BeZnSiGeAs4 (P1)

This crystal was modelled from BeZnGe2As4 (I-4) by replacing 50% of the Ge by Si in an ordered pattern, then rearranging the Be and Zn atoms into a pattern of space group P1.

Method
Structure relaxed by HSE06 in the program VASP. Relaxed separately: r2SCAN (VASP).

Computing times, on virtual CPUs of a shared Intel Xeon server
Method | k-points | One run
HSE06 (VASP) | 2×2×2 | not given
r2SCAN (VASP) | 3×3×3 | not given
GLLB-SC (GPAW) | 3×3×3 | 3.9 min on 2 CPUs
Hartree-Fock (VASP) | 2×2×2 | not given
G0W0@r2SCAN (VASP) | 2×2×1 | not given
evGW0@r2SCAN (VASP) | 2×2×1 | not given
One run is the wall time to compute the 24-atom cell from scratch, at fixed geometry with those k-points, plus any analysis of its bands, orbitals and charges, which differs between methods. Semilocal runs correct the energies, forces and stresses of HSE06 (VASP) for a coarse k-mesh, and a single run's time leaves them out.

The HSE06 k-mesh is coarse, which can put its gap about 0.1 eV off.

Structure
Triclinic, P1 (No. 1), with a = 6.704 Å, b = 6.706 Å, c = 12.299 Å, α = 100.6°, β = 100.6°, γ = 109.1°
Be (0.997, 0.998, 0.9943), (0.669, 0.668, 0.3352), (0.419, 0.920, 0.8374)
Zn (0.332, 0.334, 0.6708), (0.083, 0.585, 0.1687), (0.745, 0.244, 0.4937)
Si (0.500, 0.502, 0.0033), (0.164, 0.165, 0.3259), (0.836, 0.833, 0.6707)
Ge (0.580, 0.079, 0.1597), (0.253, 0.752, 0.5031), (0.917, 0.419, 0.8373)
As (0.471, 0.704, 0.1750), (0.126, 0.367, 0.4924), (0.783, 0.032, 0.8377), (0.359, 0.118, 0.9889), (0.030, 0.797, 0.3371), (0.712, 0.462, 0.6664), (0.302, 0.564, 0.8423), (0.961, 0.195, 0.1553), (0.634, 0.862, 0.4977), (0.872, 0.643, 0.0014), (0.537, 0.303, 0.3264), (0.215, 0.953, 0.6793)

Properties
Method | Band gap (eV) | Formation energy (eV/atom) | Volume per atom (Å³)
HSE06 | 1.45 | −0.268 | 20.65
r2SCAN | 1.00 | −0.254 | 20.67

In HSE06 the gap is indirect; the valence edge is mainly As p; the conduction edge is mainly As p and Ge s. The self-consistent evGW0@r2SCAN in the program VASP gives a band gap of 1.41 eV. Hartree-Fock typically makes a semiconductor's gap 5.9 eV too wide. Hartree-Fock in the program VASP disagrees on the band gap, giving 6.83 eV.

Stability
At 0 K, the machine-learned potential SevenNet-0+D3(BJ) finds no imaginary vibration at the zone centre.